Computed properties of VSnSe2Te2 (P2/m)

This crystal was modelled from TiSnSe2Te2 (P2/m; itself made from ZrTiSe4 by substitution) by replacing Ti by V.

rVV10: plane-wave DFT (our DFT code), gave the structure
HSE06+D3(BJ): hybrid DFT (our DFT code), relaxed for itself
MGGAC: meta-GGA DFT (VASP), at the rVV10 geometry

Computing times, on virtual CPUs of a shared AMD EPYC server
Method | k-points | One run
rVV10 (our DFT code) | 5×10×6 | 1.8 min on 1 CPU
MGGAC (VASP) | 5×10×6 | not given
r2SCAN+D3(BJ) (our DFT code) | 5×10×6 | 1.8 min on 1 CPU
HSE06+D3(BJ) (our DFT code) | 4×8×5 | 2.6 min on 6 CPUs
PBEsol+DMFT (w2dynamics) | 10×6×6 | not given
One run is the wall time to compute the 6-atom cell from scratch, at fixed geometry with those k-points, plus any analysis of its bands, orbitals and charges, which differs between methods. DMFT's k-points and times are for primitive cells, which can have fewer atoms, and one run covers its bands and all the iterations of its loop.

HSE06+D3(BJ) (our DFT code): In tests on layered crystals, this functional made a layer's own lattice about 1% too small, and put the layers about 3% too close. HSE06+D3(BJ) tends to make a metal's bands too wide and its moments too large, so a GGA is often nearer to measurement. MGGAC is a meta-GGA whose exchange comes from a model hole and depends on the kinetic energy density alone. Bulk VSnSe2Te2 was computed with parallel spins. At its relaxed geometry under rVV10, the lower of two antiparallel starts ends about 30 meV per magnetic atom lower, so the moment, gap and stability given are not the ground state's. The geometry comes from the rVV10 functional, which tends to make lattice constants too large, by up to about 3%.

Property | Method and value
Formation energy (eV/atom) | rVV10 gives −0.284
Spin moment per atom (μB) | rVV10 gives 0.15, HSE06+D3(BJ) gives 0.31, MGGAC gives 0.27
Volume per atom (Å³) | rVV10 gives 27.15
Bulk modulus (GPa) | rVV10 gives 36

It has no band gap in rVV10, and the states at the Fermi level are mainly V d and Te p. It has none in HSE06+D3(BJ) either. The hybrid HSE06+D3(BJ) in the program VASP has no result, as it failed a test of convergence. Dynamical mean-field theory (PBEsol+DMFT in w2dynamics; U = 4.9 eV and J = 0.64 eV on V d; a static U of 3 eV on Se p and 2 eV on Te p) describes the paramagnet at 600 K. Such results depend on U and J, and some true Mott insulators stay metals. The paramagnet is a metal whose quasiparticles are damped, so its mass enhancement is rough. It has a mass enhancement of 1.8 and unscreened d moments of up to 1.2 μB.

At 0 K, rVV10 finds no imaginary vibration at the zone centre.

data_VSnSe2Te2
_symmetry_space_group_name_H-M 'P2/m'
_symmetry_Int_Tables_number 10
_cell_length_a 6.24
_cell_length_b 3.549
_cell_length_c 7.373
_cell_angle_alpha 90
_cell_angle_beta 93.99
_cell_angle_gamma 90
loop_
_atom_site_label
_atom_site_fract_x
_atom_site_fract_y
_atom_site_fract_z
V1 0 0 0
Se1 0.7794 0.5 0.1452
Sn1 0 0.5 0.5
Te1 0.3068 0 0.2905